Relaxed structures: SnO2

Films of SnO2 with (100) faces were cut to different thicknesses. Each has the bulk's composition, and bare surfaces. The in-plane lattice was held at the bulk's, and all atoms relaxed.

SnO2 (P42/mnm), relaxed in PBE (GPAW):
{"group": "P4_2/mnm", "cell": {"a": 4.816, "c": 3.23}, "sites": [["O", "4f", 0.1935, 0.8065, 0.5], ["Sn", "2a", 0, 0, 0]]}

The (100) surface of SnO2 (P42/mnm), 4.8 Å film, relaxed in PBE (GPAW):
6
Lattice="4.8164 0 0 0 3.2297 0 0 0 17.285" pbc="T T F"
O 0.818 1.615 6.386
Sn 0.193 0 7.425
O 3.805 1.615 8.212
O 1.397 0 9.073
Sn 2.602 1.615 9.86
O 3.226 0 10.899

The (100) surface of SnO2 (P42/mnm), 7.2 Å film, relaxed in PBE (GPAW):
9
Lattice="4.8164 0 0 0 3.2297 0 0 0 19.7008" pbc="T T F"
O 0.669 1.615 6.371
Sn 0.061 0 7.423
O 3.736 1.615 8.268
O 1.411 0 8.968
Sn 2.408 1.615 9.85
O 3.406 0 10.733
O 1.081 1.615 11.433
Sn 4.755 0 12.278
O 4.148 1.615 13.33

The (100) surface of SnO2 (P42/mnm), 9.7 Å film, relaxed in PBE (GPAW):
12
Lattice="4.8164 0 0 0 3.2297 0 0 0 22.1167" pbc="T T F"
O 0.725 1.615 6.366
Sn 0.126 0 7.424
O 3.81 1.615 8.28
O 1.486 0 8.958
Sn 2.472 1.615 9.854
O 3.421 0 10.767
O 1.013 1.615 11.35
Sn 0.064 0 12.263
O 3.894 1.615 13.159
O 1.402 0 13.837
Sn 2.534 1.615 14.693
O 3.134 0 15.75

The (100) surface of SnO2 (P42/mnm), 12.1 Å film, relaxed in PBE (GPAW):
15
Lattice="4.8164 0 0 0 3.2297 0 0 0 24.5325" pbc="T T F"
O 0.66 1.615 6.367
Sn 0.063 0 7.426
O 3.75 1.615 8.286
O 1.427 0 8.956
Sn 2.408 1.615 9.856
O 3.353 0 10.775
O 0.942 1.615 11.344
Sn 0 0 12.266
O 3.874 1.615 13.188
O 1.464 0 13.758
Sn 2.408 1.615 14.676
O 3.389 0 15.577
O 1.066 1.615 16.247
Sn 4.754 0 17.107
O 4.157 1.615 18.165
